Relaxed structures: BaTiO2S

In BaTiO2S, every Ti atom was replaced by V, Mn, Sn or Hf. Each began in the structure of BaTiO2S, and the atoms and the lattice relaxed within its symmetry.

BaTiO2S (P4/mmm), unstable to distortion according to a learned potential, relaxed in PBEsol (VASP):
{"group": "P4/mmm", "cell": {"a": 4.088, "c": 4.759}, "sites": [["Ba", "1a", 0, 0, 0], ["O", "2e", 0, 0.5, 0.5], ["S", "1c", 0.5, 0.5, 0], ["Ti", "1d", 0.5, 0.5, 0.5]]}

BaSnO2S (P4/mmm), unstable to distortion according to a learned potential, relaxed in PBEsol (VASP):
{"group": "P4/mmm", "cell": {"a": 4.238, "c": 4.968}, "sites": [["Ba", "1a", 0, 0, 0], ["O", "2e", 0, 0.5, 0.5], ["S", "1c", 0.5, 0.5, 0], ["Sn", "1d", 0.5, 0.5, 0.5]]}

BaHfO2S (P4/mmm), unstable to distortion according to a learned potential, relaxed in PBEsol (VASP):
{"group": "P4/mmm", "cell": {"a": 4.204, "c": 5.018}, "sites": [["Ba", "1a", 0, 0, 0], ["Hf", "1d", 0.5, 0.5, 0.5], ["O", "2e", 0, 0.5, 0.5], ["S", "1c", 0.5, 0.5, 0]]}

BaMnO2S (P4/mmm), held on the lattice of BaTiO2S, spin-polarized, relaxed in PBEsol (VASP):
{"group": "P4/mmm", "cell": {"a": 4.088, "c": 4.76}, "sites": [["Ba", "1a", 0, 0, 0], ["Mn", "1d", 0.5, 0.5, 0.5], ["O", "2e", 0, 0.5, 0.5], ["S", "1c", 0.5, 0.5, 0]]}
